Relaxed structures: KLiNb2O6

In KLiNb2O6, one Nb atom in 6 (3-fold site) was replaced by Ti or Ta. All runs used one cell of 30 atoms, in which the atoms and the lattice relaxed.

KLiNb2O6 (P1), relaxed in PBE (VASP):
30
Lattice="2.6785 1.5452 6.2672 -5.3565 -3.0936 6.2678 -0.0001 -9.2774 0.0016" pbc="T T T"
Li 0 -6.186 1.821
O -0.987 -7.872 1.86
O -0.967 -4.488 1.86
O -0.724 -1.558 1.859
Nb 0 -0.001 2.726
Nb -2.678 -7.732 3.237
Nb 0 -3.093 3.236
O -1.615 -9.049 4.055
O 1.005 -7.993 4.055
O -2.069 -6.152 4.055
O 1.063 -4.41 4.055
O -1.673 -3.354 4.054
O 0.609 -1.513 4.054
K 0 -6.186 5.818
K -2.678 -1.547 5.817
O -3.403 -9.291 8.128
O -0.967 -7.582 8.128
O -3.665 -6.327 8.127
O -0.724 -4.652 8.127
Li -2.678 -4.641 8.088
O -3.645 -2.943 8.127
O -0.987 -1.688 8.127
Li 0.001 -0.002 8.087
Nb -2.678 -7.733 8.995
Nb 0 -3.094 8.994
Nb -2.678 -1.548 9.503
O -2.069 -9.246 10.323
O -1.673 -6.448 10.322
O -1.615 -2.865 10.322
K -2.678 -4.64 12.085

Ti substituting for Nb (3-fold site) in KLiNb2O6 (P1), 1 in 6, spin-polarized, relaxed in PBE (VASP) (doubtful):
30
Lattice="2.6677 1.5387 6.2574 -5.3421 -3.0858 6.2624 0.0016 -9.2518 0.0042" pbc="T T T"
Li -0.016 -6.157 1.838
O -0.982 -7.845 1.878
O -0.967 -4.454 1.867
O -0.711 -1.558 1.875
Nb 0.036 0.016 2.741
Nb 0 -3.086 3.238
Nb -2.67 -7.71 3.26
O 1.047 -7.974 4.002
O -1.595 -9.012 4.084
O -2.076 -6.123 4.077
O 1.048 -4.42 4.06
O -1.681 -3.331 4.057
O 0.627 -1.509 4.061
K -2.727 -10.803 5.812
K 0.032 -6.22 5.814
O -3.42 -9.262 8.093
O -0.961 -7.566 8.137
O -3.668 -6.32 8.137
Li -2.666 -4.646 8.114
O -0.722 -4.649 8.127
O -3.631 -2.964 8.092
O -0.976 -1.669 8.088
Li 0.006 -0.001 8.105
Nb -2.677 -7.757 9.002
Nb -0.035 -3.067 8.993
Ti -2.671 -10.796 9.392
O -1.633 -2.829 10.249
O -2.081 -9.256 10.258
O -1.672 -6.443 10.336
K -2.648 -4.57 12.074

Ta substituting for Nb (3-fold site) in KLiNb2O6 (P1), 1 in 6, relaxed in PBE (VASP):
30
Lattice="2.6785 1.5454 6.2757 -5.356 -3.0931 6.2759 -0.0001 -9.2768 0.0012" pbc="T T T"
Li -0.004 -6.178 1.816
O -0.987 -7.87 1.869
O -0.974 -4.483 1.867
O -0.718 -1.553 1.869
Nb -0.002 -9.271 2.752
Nb -2.679 -7.729 3.236
Nb 0.001 -3.093 3.239
O -1.617 -9.048 4.062
O 1.004 -8.002 4.062
O -2.067 -6.152 4.061
O 1.06 -4.412 4.062
O -1.672 -3.352 4.061
O 0.611 -1.516 4.064
K -2.697 -10.832 5.806
K 0.016 -6.197 5.822
O -3.402 -9.3 8.136
O -0.966 -7.58 8.144
O -3.664 -6.334 8.144
O -0.722 -4.653 8.143
Li -2.679 -4.647 8.093
O -3.637 -2.937 8.138
O -0.996 -1.684 8.135
Li 0.007 -0.002 8.09
Nb -2.672 -7.734 9.024
Nb -0.003 -3.097 9.023
Ta -2.678 -1.548 9.467
O -2.076 -9.239 10.335
O -1.673 -6.444 10.336
O -1.605 -2.861 10.335
K -2.675 -4.619 12.101
